Crystal record: KZrCl3 (P63/mmc)

KZrCl3 was modelled from KTiCl3 (P63/mmc) by replacing Ti by Zr.

The geometry is from r2SCAN (VASP, 450 eV cutoff) under symmetry constraints. Values from PBEsol (GPAW), the machine-learned potential PET-OMat-S and TM (VASP) follow a separate relaxation.

Computing times, on virtual CPUs of a shared AMD EPYC server
Method | k-points | One run
r2SCAN (VASP) | 5×5×6 | not given
r2SCAN (GPAW) | 5×5×6 | 13 min on 8 CPUs
PBEsol (GPAW) | 5×5×6 | 4.4 min on 2 CPUs
SCAN (VASP) | 5×5×6 | not given
r2SCAN+SOC (VASP) | 5×5×6 | not given
TM (VASP) | 5×5×6 | not given
PET-OMat-S | n/a | under 1 s on 1 CPU
One run is the wall time to compute the 10-atom cell from scratch, at fixed geometry with those k-points, plus any analysis of its bands, orbitals and charges, which differs between methods.

A machine-learned potential finds that this structure, once disturbed, distorts and gains at least 19 meV per atom. TM is Tao and Mo's meta-GGA, which comes from an expansion of the density matrix. The density of states is a broadened average over interpolated bands, and can be 20% or more from the value at the Fermi level itself.

Hexagonal, P63/mmc (No. 194), with a = 7.475 Å, c = 5.453 Å
Cl 6h (0.3514, 0.1757, 1/4)
K 2c (1/3, 2/3, 1/4)
Zr 2a (0, 0, 0)

At 0 K, PET-OMat-S finds it unstable, with imaginary vibration at the zone centre (down to 52i cm⁻¹).

Property | Method and value
Formation energy (eV/atom) | r2SCAN gives −1.876, PBEsol gives −1.712, PET-OMat-S gives −1.799, TM gives −1.750
Volume per atom (Å³) | r2SCAN gives 26.39, PBEsol gives 25.36, PET-OMat-S gives 27.86, TM gives 25.49
Density of states at E_F (states/eV per atom) | r2SCAN gives 0.39, PBEsol gives 0.42, TM gives 0.41

It has no band gap in r2SCAN, and the states at the Fermi level are mainly Zr d. With 7×7×7 k-points in place of 5×5×6, r2SCAN gives a density of states at E_F of 0.46 states/eV per atom. The hybrid HSE06 in the program VASP has no result, as it failed a test of convergence.